Crystal record: GaB3N3P (R3m)

GaB3N3P was modelled from AlB3N3As (R3m; itself made from BN by substitution) by replacing As by P, then replacing Al by Ga.

How was it computed?
The geometry is from r2SCAN (our DFT code, 500 eV cutoff) under symmetry constraints. Single-point runs followed with G0W0@HSE06 (VASP). Values from PBEsol (our DFT code) follow a separate relaxation.

Computing times, on virtual CPUs of a shared AMD EPYC server
Method | k-points | One run
r2SCAN (our DFT code) | 14×14×14 | 2.3 min on 1 CPU
PBEsol (our DFT code) | 14×14×14 | 90 s on 1 CPU
LAK (VASP) | 14×14×14 | not given
HSE06 (our DFT code) | 13×13×13 | 96 s on 12 CPUs
HSE12s (our DFT code) | 13×13×13 | 87 s on 12 CPUs
G0W0@HSE06 (VASP) | 4×4×4 | not given
evGW@r2SCAN (VASP) | 4×4×4 | not given
RPA@r2SCAN (VASP) | n/a | not given
One run is the wall time to compute the 8-atom cell from scratch, at fixed geometry with those k-points, plus any analysis of its bands, orbitals and charges, which differs between methods. The RPA's time for a cell covers about twenty starts of its program, on the primitive cell and several k-meshes, which count as one run.

The G0W0@HSE06 gap is rough, as its basis and k-mesh aren't fully converged. The formation energy's elemental references include orthorhombic P.

Where are the atoms?
Trigonal, R3m (No. 160, hexagonal axes), with a = 2.901 Å, c = 28.677 Å
B 3a (0, 0, 0.0067), 3a (0, 0, 0.7449), 3a (0, 0, 0.4843)
N 3a (0, 0, 0.6920), 3a (0, 0, 0.4299), 3a (0, 0, 0.9546)
Ga 3a (0, 0, 0.2592)
P 3a (0, 0, 0.1782)

What does the calculation predict?
Property | r2SCAN | G0W0@HSE06 | PBEsol
Band gap (eV) | 0.40 | 1.25 | 0.00
Formation energy (eV/atom) | −0.497 | n/a | −0.512
Volume per atom (Å³) | 8.71 | n/a | 8.63
Bulk modulus (GPa) | n/a | n/a | 226
Harmonic-mean electron mass (m_e) | 0.451 | n/a | n/a

In r2SCAN the gap is indirect; the valence edge is mainly B p and P p. evGW@r2SCAN tends to overestimate gaps. The self-consistent evGW@r2SCAN in the program VASP gives a band gap of 1.24 eV. The tight-binding model GFN1-xTB disagrees on the harmonic-mean electron mass, giving 1.066 m_e. Local-orbital LDA in the program CP2K disagrees on the formation energy, giving −0.718 eV/atom.

What is known of its stability?
At 0 K, r2SCAN finds no imaginary vibration at the zone centre. The RPA's numerical error is about 5 meV per atom in a crystal with a clear gap and 15 in one without, or at times three times that, so it doesn't resolve smaller differences. In RPA@r2SCAN (VASP), at the r2SCAN geometry, this crystal's formation energy from the elements is −0.492 eV/atom.